MnFePtNi (R3m)

The starting structure is that of Ni3Fe (R-3m), with 1/3 of the Ni replaced by Pt and 1/3 of the Ni replaced by Mn in one ordered arrangement.

We optimised the atoms and lattice with plane-wave PBEsol, keeping the symmetry. We then ran r2SCAN on the result. For comparison we relaxed it with the machine-learned potential MACE-MPA-0.

Computing times, on virtual CPUs of a shared Intel Xeon (Granite Rapids) server
Method | k-points | One run
PBEsol | 16×16×16 | 58 s on 16 CPUs
r2SCAN | 16×16×16 | 2.8 min on 8 CPUs
MACE-MPA-0 | n/a | under 1 s on 1 CPU
One run is the wall time to compute the 4-atom cell from scratch, at fixed geometry with those k-points, plus any analysis of its bands, orbitals and charges, which differs between methods.

The formation energy's elemental references include antiferromagnetic fcc Mn. The Fermi velocity is from interpolated bands, which at times puts it 10 to 20% too low. The density of states is a broadened average over interpolated bands, and can be 20% or more from the value at the Fermi level itself. Bulk MnFePtNi was computed with parallel spins. At its relaxed geometry under PBEsol, the lower of two antiparallel starts ends about 40 meV per magnetic atom lower, so the moment, gap and stability given are not the ground state's.

Property | PBEsol | MACE-MPA-0 | r2SCAN
Formation energy (eV/atom) | 0.080 | −0.007 | n/a
Spin moment per atom (μB) | 1.73 | n/a | 1.88
Volume per atom (Å³) | 12.70 | 12.92 | n/a
Bulk modulus (GPa) | n/a | 133 | n/a
Density of states at E_F (states/eV per atom) | 1.04 | n/a | 0.56
Mean Fermi velocity (10⁵ m/s) | 2.9 | n/a | 4.6

It has no band gap in PBEsol, and the states at the Fermi level are mainly Mn d, Ni d and Fe d.

At 0 K, MACE-MPA-0 finds no imaginary vibration in a supercell of 64 atoms. In PBEsol it is unstable against its elements.

{"space_group": "R3m (No. 160, hexagonal axes)", "abc_angstrom": [2.67, 2.67, 24.671], "angles": [90, 90, 120], "sites": [["Mn", "3a", 0, 0, 0.7462], ["Fe", "3a", 0, 0, 0.9978], ["Ni", "3a", 0, 0, 0.2555], ["Pt", "3a", 0, 0, 0.5006]]}